Relaxed structures: FeCo5Ni12

One point defect at a time was put into FeCo5Ni12: Co vacancy (site 2 of 3); Fe-on-Co antisite (site 2 of 3); Co vacancy (site 3 of 3). The perfect cell has 36 atoms. Its lattice was held, and the atoms relaxed.

FeCo5Ni12 (Cmmm), spin-polarized, relaxed in PBEsol:
{"group": "Cmmm", "cell": {"a": 10.396, "b": 10.477, "c": 3.45}, "sites": [["Co", "2c", 0, 0.5, 0.5], ["Co", "4g", 0.1668, 0.5, 0], ["Co", "4h", 0.1688, 0, 0.5], ["Fe", "2a", 0, 0, 0], ["Ni", "4i", 0, 0.3351, 0], ["Ni", "4j", 0, 0.1655, 0.5], ["Ni", "8p", 0.1668, 0.1654, 0], ["Ni", "8q", 0.1664, 0.3346, 0.5]]}

A neutral Co vacancy (site 2 of 3) in FeCo5Ni12 (Cmmm), 36-atom cell, spin-polarized, relaxed in PBEsol:
{"group": "Amm2", "cell": {"a": 6.901, "b": 10.477, "c": 10.396}, "sites": [["Co", "2a", 0, 0, 0.6668], ["Co", "2b", 0.5, 0, 0.3328], ["Co", "2b", 0.5, 0, 0.662], ["Co", "4c", 0.2471, 0, 0.1708], ["Co", "4c", 0.2483, 0, 0.4984], ["Co", "4c", 0.2492, 0, 0.8315], ["Fe", "2a", 0, 0, 0.9994], ["Fe", "2b", 0.5, 0, 0.0047], ["Ni", "4d", 0, 0.1637, 0.499], ["Ni", "4d", 0, 0.1647, 0.1675], ["Ni", "4d", 0, 0.1673, 0.833], ["Ni", "4e", 0.5, 0.1651, 0.8335], ["Ni", "4e", 0.5, 0.1653, 0.4991], ["Ni", "4e", 0.5, 0.1659, 0.1678], ["Ni", "8f", 0.2466, 0.1637, 0.3334], ["Ni", "8f", 0.2497, 0.1658, 0.0002], ["Ni", "8f", 0.25, 0.1656, 0.6663]]}

A neutral Co vacancy (site 2 of 3) in FeCo5Ni12 (Cmmm), 36-atom cell, spin-polarized, relaxed in r2SCAN:
{"group": "Amm2", "cell": {"a": 6.919, "b": 10.566, "c": 10.458}, "sites": [["Co", "2a", 0, 0, 0.6662], ["Co", "2b", 0.5, 0, 0.3325], ["Co", "2b", 0.5, 0, 0.661], ["Co", "4c", 0.2463, 0, 0.1727], ["Co", "4c", 0.2479, 0, 0.4985], ["Co", "4c", 0.2491, 0, 0.83], ["Fe", "2a", 0, 0, 0.9991], ["Fe", "2b", 0.5, 0, 0.0051], ["Ni", "4d", 0, 0.1648, 0.4986], ["Ni", "4d", 0, 0.166, 0.1681], ["Ni", "4d", 0, 0.1686, 0.8327], ["Ni", "4e", 0.5, 0.1661, 0.8333], ["Ni", "4e", 0.5, 0.1663, 0.4995], ["Ni", "4e", 0.5, 0.167, 0.1678], ["Ni", "8f", 0.2469, 0.1652, 0.3339], ["Ni", "8f", 0.2499, 0.1665, 0.0003], ["Ni", "8f", 0.2502, 0.1667, 0.666]]}

A neutral Fe-on-Co antisite (site 2 of 3) in FeCo5Ni12 (Cmmm), 36-atom cell, spin-polarized, relaxed in PBEsol:
{"group": "Amm2", "cell": {"a": 6.901, "b": 10.477, "c": 10.396}, "sites": [["Co", "2a", 0, 0, 0.6662], ["Co", "2b", 0.5, 0, 0.3332], ["Co", "2b", 0.5, 0, 0.6672], ["Co", "4c", 0.2498, 0, 0.8311], ["Co", "4c", 0.252, 0, 0.5011], ["Co", "4c", 0.2521, 0, 0.1678], ["Fe", "2a", 0, 0, 0.0008], ["Fe", "2a", 0, 0, 0.3327], ["Fe", "2b", 0.5, 0, 0], ["Ni", "4d", 0, 0.1647, 0.4999], ["Ni", "4d", 0, 0.1656, 0.8332], ["Ni", "4d", 0, 0.1656, 0.1667], ["Ni", "4e", 0.5, 0.1648, 0.8333], ["Ni", "4e", 0.5, 0.1653, 0.5001], ["Ni", "4e", 0.5, 0.1659, 0.1668], ["Ni", "8f", 0.2496, 0.1655, 0.6665], ["Ni", "8f", 0.2497, 0.1657, 0.9999], ["Ni", "8f", 0.251, 0.1657, 0.3335]]}

A neutral Fe-on-Co antisite (site 2 of 3) in FeCo5Ni12 (Cmmm), 36-atom cell, spin-polarized, relaxed in r2SCAN:
{"group": "Amm2", "cell": {"a": 6.919, "b": 10.566, "c": 10.458}, "sites": [["Co", "2a", 0, 0, 0.6655], ["Co", "2b", 0.5, 0, 0.3336], ["Co", "2b", 0.5, 0, 0.6675], ["Co", "4c", 0.2492, 0, 0.8295], ["Co", "4c", 0.2529, 0, 0.5019], ["Co", "4c", 0.2532, 0, 0.1686], ["Fe", "2a", 0, 0, 0.001], ["Fe", "2a", 0, 0, 0.3331], ["Fe", "2b", 0.5, 0, 0.9994], ["Ni", "4d", 0, 0.166, 0.4999], ["Ni", "4d", 0, 0.1665, 0.167], ["Ni", "4d", 0, 0.1668, 0.833], ["Ni", "4e", 0.5, 0.1658, 0.8329], ["Ni", "4e", 0.5, 0.1665, 0.5003], ["Ni", "4e", 0.5, 0.1672, 0.1669], ["Ni", "8f", 0.2497, 0.1667, 0.6664], ["Ni", "8f", 0.2498, 0.1663, 0.9998], ["Ni", "8f", 0.2514, 0.1666, 0.3338]]}

A neutral Co vacancy (site 3 of 3) in FeCo5Ni12 (Cmmm), 36-atom cell, spin-polarized, relaxed in PBEsol:
{"group": "Amm2", "cell": {"a": 6.901, "b": 10.477, "c": 10.396}, "sites": [["Co", "2a", 0, 0, 0.499], ["Co", "2a", 0, 0, 0.8323], ["Co", "2b", 0.5, 0, 0.169], ["Co", "2b", 0.5, 0, 0.4949], ["Co", "2b", 0.5, 0, 0.8334], ["Co", "4c", 0.2475, 0, 0.3304], ["Co", "4c", 0.2506, 0, 0.667], ["Fe", "4c", 0.2418, 0, 0.005], ["Ni", "4d", 0, 0.1639, 0.3318], ["Ni", "4d", 0, 0.1662, 0.6666], ["Ni", "4d", 0, 0.1675, 0.0004], ["Ni", "4e", 0.5, 0.1641, 0.0007], ["Ni", "4e", 0.5, 0.1653, 0.6663], ["Ni", "4e", 0.5, 0.1663, 0.3327], ["Ni", "8f", 0.2471, 0.1652, 0.1671], ["Ni", "8f", 0.25, 0.1647, 0.8338], ["Ni", "8f", 0.2503, 0.1646, 0.4994]]}

A neutral Co vacancy (site 3 of 3) in FeCo5Ni12 (Cmmm), 36-atom cell, spin-polarized, relaxed in r2SCAN:
{"group": "Amm2", "cell": {"a": 6.919, "b": 10.566, "c": 10.458}, "sites": [["Co", "2a", 0, 0, 0.4993], ["Co", "2a", 0, 0, 0.8303], ["Co", "2b", 0.5, 0, 0.1703], ["Co", "2b", 0.5, 0, 0.496], ["Co", "2b", 0.5, 0, 0.8313], ["Co", "4c", 0.2459, 0, 0.3297], ["Co", "4c", 0.2508, 0, 0.6672], ["Fe", "4c", 0.2402, 0, 0.0059], ["Ni", "4d", 0, 0.1647, 0.3319], ["Ni", "4d", 0, 0.167, 0.6663], ["Ni", "4d", 0, 0.1684, 0.0003], ["Ni", "4e", 0.5, 0.1642, 0.0002], ["Ni", "4e", 0.5, 0.1666, 0.3335], ["Ni", "4e", 0.5, 0.1667, 0.6661], ["Ni", "8f", 0.2473, 0.1664, 0.1673], ["Ni", "8f", 0.2502, 0.1658, 0.8337], ["Ni", "8f", 0.2507, 0.1655, 0.4995]]}
